TaNb3Ni4Ga4 (P-43m)

This crystal was built from TaNiGa (F-43m) by replacing 75% of the Ta by Nb in an ordered pattern.

HSE06: hybrid DFT (our DFT code), gave the structure
r2SCAN: meta-GGA DFT (our DFT code), relaxed for itself
SevenNet-l3i5: machine-learned potential, relaxed for itself
PBE0-1/3: hybrid DFT (VASP), at the HSE06 geometry

Computing times, on virtual CPUs of a shared AMD EPYC server
Method | k-points | One run
HSE06 (our DFT code) | 5×5×5 | 71 s on 4 CPUs
r2SCAN (our DFT code) | 5×5×5 | 40 s on 1 CPU
rSCAN (VASP) | 5×5×5 | not given
PBE0-1/3 (VASP) | 3×3×3 | not given
SevenNet-l3i5 | n/a | under 1 s on 1 CPU
One run is the wall time to compute the 12-atom cell from scratch, at fixed geometry with those k-points, plus any analysis of its bands, orbitals and charges, which differs between methods.

The properties listed below are for a state with no moment on Ni. PBE0-1/3 is a global hybrid on PBE, with a third of exact exchange in place of PBE0's quarter. PBE0-1/3 typically makes a semiconductor's gap 1.1 eV too wide.

{"space_group": "P-43m (No. 215)", "abc_angstrom": [5.696, 5.696, 5.696], "angles": [90, 90, 90], "sites": [["Ni", "4e", 0.2499, 0.2499, 0.2499], ["Ga", "3d", 0, 0, 0.5], ["Ga", "1b", 0.5, 0.5, 0.5], ["Nb", "3c", 0, 0.5, 0.5], ["Ta", "1a", 0, 0, 0]]}

Property | Method and value
Band gap (eV) | HSE06 gives 0.22, r2SCAN gives 0.34, PBE0-1/3 gives 1.00
Formation energy (eV/atom) | HSE06 gives −0.416, r2SCAN gives −0.428, SevenNet-l3i5 gives −0.311
Volume per atom (Å³) | HSE06 gives 15.40, r2SCAN gives 15.49, SevenNet-l3i5 gives 15.74
Bulk modulus (GPa) | SevenNet-l3i5 gives 173
Harmonic-mean electron mass (m_e) | r2SCAN gives 0.420
Harmonic-mean hole mass (m_e) | r2SCAN gives 0.21
Shear modulus (GPa) | SevenNet-l3i5 gives 26
Debye temperature from elasticity (K) | SevenNet-l3i5 gives 233

The HSE06 gap is so narrow that the bands may be crossed or inverted. PBEsol in our DFT code disagrees on the shear modulus, giving 90 GPa.

At 0 K, HSE06 finds no imaginary vibration at the zone centre.